Relaxed structures: InAs

A uniaxial stress strained InAs along [0001]. Positive strain is tensile. The atoms and the rest of the lattice relaxed, so that the only stress is the imposed one.

InAs (P63mc), relaxed in optB88-vdW (VASP):
{"group": "P6_3mc", "cell": {"a": 4.358, "c": 7.176}, "sites": [["As", "2b", "1/3", "2/3", 0.3746], ["In", "2b", "1/3", "2/3", 0.0008]]}

InAs (P63mc), relaxed in rMS-RPBEl (VASP):
{"group": "P6_3mc", "cell": {"a": 4.347, "c": 7.139}, "sites": [["As", "2b", "1/3", "2/3", 0.3747], ["In", "2b", "1/3", "2/3", 0.0007]]}

InAs (P63mc), relaxed in r2SCAN+D4 (VASP):
{"group": "P6_3mc", "cell": {"a": 4.295, "c": 7.061}, "sites": [["As", "2b", "1/3", "2/3", 0.3748], ["In", "2b", "1/3", "2/3", 0.0006]]}

InAs (P63mc), relaxed in PBE0 (VASP):
{"group": "P6_3mc", "cell": {"a": 4.305, "c": 7.048}, "sites": [["As", "2b", "1/3", "2/3", 0.3753], ["In", "2b", "1/3", "2/3", 0.0001]]}

InAs (P63mc), relaxed in LDA (SIESTA):
{"group": "P6_3mc", "cell": {"a": 4.276, "c": 7.026}, "sites": [["As", "2b", "1/3", "2/3", 0.3748], ["In", "2b", "1/3", "2/3", 0.0006]]}

InAs (P63mc), +1% uniaxial strain along [0001], relaxed in r2SCAN (VASP):
{"group": "P6_3mc", "cell": {"a": 4.302, "c": 7.154}, "sites": [["As", "2b", "1/3", "2/3", 0.374], ["In", "2b", "1/3", "2/3", 0.0014]]}

InAs (P63mc), +1% uniaxial strain along [0001], relaxed in PBEsol (GPAW):
{"group": "P6_3mc", "cell": {"a": 4.279, "c": 7.118}, "sites": [["As", "2b", "1/3", "2/3", 0.3739], ["In", "2b", "1/3", "2/3", 0.0015]]}

InAs (P63mc), +1% uniaxial strain along [0001], relaxed in optB88-vdW (VASP):
{"group": "P6_3mc", "cell": {"a": 4.349, "c": 7.248}, "sites": [["As", "2b", "1/3", "2/3", 0.3737], ["In", "2b", "1/3", "2/3", 0.0017]]}

InAs (P63mc), +1% uniaxial strain along [0001], relaxed in rMS-RPBEl (VASP):
{"group": "P6_3mc", "cell": {"a": 4.338, "c": 7.211}, "sites": [["As", "2b", "1/3", "2/3", 0.374], ["In", "2b", "1/3", "2/3", 0.0014]]}

InAs (P63mc), +1% uniaxial strain along [0001], relaxed in PBE0 (VASP):
{"group": "P6_3mc", "cell": {"a": 4.296, "c": 7.118}, "sites": [["As", "2b", "1/3", "2/3", 0.3743], ["In", "2b", "1/3", "2/3", 0.0011]]}

InAs (P63mc), +1% uniaxial strain along [0001], relaxed in HSE06 (VASP):
{"group": "P6_3mc", "cell": {"a": 4.3, "c": 7.139}, "sites": [["As", "2b", "1/3", "2/3", 0.3742], ["In", "2b", "1/3", "2/3", 0.0012]]}

InAs (P63mc), +1% uniaxial strain along [0001], relaxed in LDA (SIESTA):
{"group": "P6_3mc", "cell": {"a": 4.266, "c": 7.096}, "sites": [["As", "2b", "1/3", "2/3", 0.3738], ["In", "2b", "1/3", "2/3", 0.0016]]}

InAs (P63mc), +2% uniaxial strain along [0001], relaxed in r2SCAN (VASP):
{"group": "P6_3mc", "cell": {"a": 4.294, "c": 7.225}, "sites": [["As", "2b", "1/3", "2/3", 0.3731], ["In", "2b", "1/3", "2/3", 0.0023]]}

InAs (P63mc), +2% uniaxial strain along [0001], relaxed in PBEsol (GPAW):
{"group": "P6_3mc", "cell": {"a": 4.269, "c": 7.188}, "sites": [["As", "2b", "1/3", "2/3", 0.373], ["In", "2b", "1/3", "2/3", 0.0024]]}

InAs (P63mc), +2% uniaxial strain along [0001], relaxed in optB88-vdW (VASP):
{"group": "P6_3mc", "cell": {"a": 4.34, "c": 7.319}, "sites": [["As", "2b", "1/3", "2/3", 0.3729], ["In", "2b", "1/3", "2/3", 0.0025]]}

InAs (P63mc), +2% uniaxial strain along [0001], relaxed in rMS-RPBEl (VASP):
{"group": "P6_3mc", "cell": {"a": 4.329, "c": 7.282}, "sites": [["As", "2b", "1/3", "2/3", 0.3731], ["In", "2b", "1/3", "2/3", 0.0023]]}

InAs (P63mc), +2% uniaxial strain along [0001], relaxed in PBE0 (VASP) (doubtful: the result may have an error that comes from the set-up or the analysis):
{"group": "P6_3mc", "cell": {"a": 4.286, "c": 7.189}, "sites": [["As", "2b", "1/3", "2/3", 0.3735], ["In", "2b", "1/3", "2/3", 0.0019]]}

InAs (P63mc), +2% uniaxial strain along [0001], relaxed in HSE06 (VASP) (doubtful: the result may have an error that comes from the set-up or the analysis):
{"group": "P6_3mc", "cell": {"a": 4.289, "c": 7.209}, "sites": [["As", "2b", "1/3", "2/3", 0.3734], ["In", "2b", "1/3", "2/3", 0.002]]}

InAs (P63mc), +2% uniaxial strain along [0001], relaxed in LDA (SIESTA):
{"group": "P6_3mc", "cell": {"a": 4.257, "c": 7.167}, "sites": [["As", "2b", "1/3", "2/3", 0.3729], ["In", "2b", "1/3", "2/3", 0.0025]]}

InAs (P63mc), +3% uniaxial strain along [0001], relaxed in r2SCAN (VASP):
{"group": "P6_3mc", "cell": {"a": 4.288, "c": 7.296}, "sites": [["As", "2b", "1/3", "2/3", 0.3724], ["In", "2b", "1/3", "2/3", 0.003]]}

InAs (P63mc), +3% uniaxial strain along [0001], relaxed in PBEsol (GPAW):
{"group": "P6_3mc", "cell": {"a": 4.261, "c": 7.259}, "sites": [["As", "2b", "1/3", "2/3", 0.3722], ["In", "2b", "1/3", "2/3", 0.0032]]}

InAs (P63mc), +3% uniaxial strain along [0001], relaxed in optB88-vdW (VASP):
{"group": "P6_3mc", "cell": {"a": 4.332, "c": 7.391}, "sites": [["As", "2b", "1/3", "2/3", 0.3722], ["In", "2b", "1/3", "2/3", 0.0032]]}

InAs (P63mc), +3% uniaxial strain along [0001], relaxed in rMS-RPBEl (VASP):
{"group": "P6_3mc", "cell": {"a": 4.32, "c": 7.354}, "sites": [["As", "2b", "1/3", "2/3", 0.3723], ["In", "2b", "1/3", "2/3", 0.0031]]}

InAs (P63mc), +3% uniaxial strain along [0001], relaxed in r2SCAN+D4 (VASP):
{"group": "P6_3mc", "cell": {"a": 4.27, "c": 7.273}, "sites": [["As", "2b", "1/3", "2/3", 0.3722], ["In", "2b", "1/3", "2/3", 0.0032]]}

InAs (P63mc), +3% uniaxial strain along [0001], relaxed in PBE0 (VASP) (doubtful: the result may have an error that comes from the set-up or the analysis):
{"group": "P6_3mc", "cell": {"a": 4.275, "c": 7.259}, "sites": [["As", "2b", "1/3", "2/3", 0.373], ["In", "2b", "1/3", "2/3", 0.0024]]}

InAs (P63mc), +3% uniaxial strain along [0001], relaxed in HSE06 (VASP) (doubtful: the result may have an error that comes from the set-up or the analysis):
{"group": "P6_3mc", "cell": {"a": 4.278, "c": 7.28}, "sites": [["As", "2b", "1/3", "2/3", 0.373], ["In", "2b", "1/3", "2/3", 0.0024]]}

InAs (P63mc), +3% uniaxial strain along [0001], relaxed in LDA (SIESTA):
{"group": "P6_3mc", "cell": {"a": 4.248, "c": 7.237}, "sites": [["As", "2b", "1/3", "2/3", 0.3721], ["In", "2b", "1/3", "2/3", 0.0033]]}

InAs (P63mc), +3% uniaxial strain along [0001], other dimensions held, relaxed in r2SCAN (VASP):
{"group": "P6_3mc", "cell": {"a": 4.311, "c": 7.296}, "sites": [["As", "2b", "1/3", "2/3", 0.3729], ["In", "2b", "1/3", "2/3", 0.0025]]}

InAs (P63mc), +3% uniaxial strain along [0001], other dimensions held, relaxed in PBEsol (GPAW):
{"group": "P6_3mc", "cell": {"a": 4.288, "c": 7.259}, "sites": [["As", "2b", "1/3", "2/3", 0.3727], ["In", "2b", "1/3", "2/3", 0.0027]]}

InAs (P63mc), +3% uniaxial strain along [0001], other dimensions held, relaxed in optB88-vdW (VASP):
{"group": "P6_3mc", "cell": {"a": 4.358, "c": 7.391}, "sites": [["As", "2b", "1/3", "2/3", 0.3727], ["In", "2b", "1/3", "2/3", 0.0027]]}

InAs (P63mc), +3% uniaxial strain along [0001], other dimensions held, relaxed in rMS-RPBEl (VASP):
{"group": "P6_3mc", "cell": {"a": 4.347, "c": 7.354}, "sites": [["As", "2b", "1/3", "2/3", 0.3729], ["In", "2b", "1/3", "2/3", 0.0025]]}

InAs (P63mc), +3% uniaxial strain along [0001], other dimensions held, relaxed in PBE0 (VASP) (doubtful: the result may have an error that comes from the set-up or the analysis):
{"group": "P6_3mc", "cell": {"a": 4.305, "c": 7.259}, "sites": [["As", "2b", "1/3", "2/3", 0.3737], ["In", "2b", "1/3", "2/3", 0.0017]]}

InAs (P63mc), +3% uniaxial strain along [0001], other dimensions held, relaxed in HSE06 (VASP) (doubtful: the result may have an error that comes from the set-up or the analysis):
{"group": "P6_3mc", "cell": {"a": 4.309, "c": 7.28}, "sites": [["As", "2b", "1/3", "2/3", 0.3738], ["In", "2b", "1/3", "2/3", 0.0016]]}

InAs (P63mc), +3% uniaxial strain along [0001], other dimensions held, relaxed in LDA (SIESTA):
{"group": "P6_3mc", "cell": {"a": 4.276, "c": 7.237}, "sites": [["As", "2b", "1/3", "2/3", 0.3727], ["In", "2b", "1/3", "2/3", 0.0027]]}
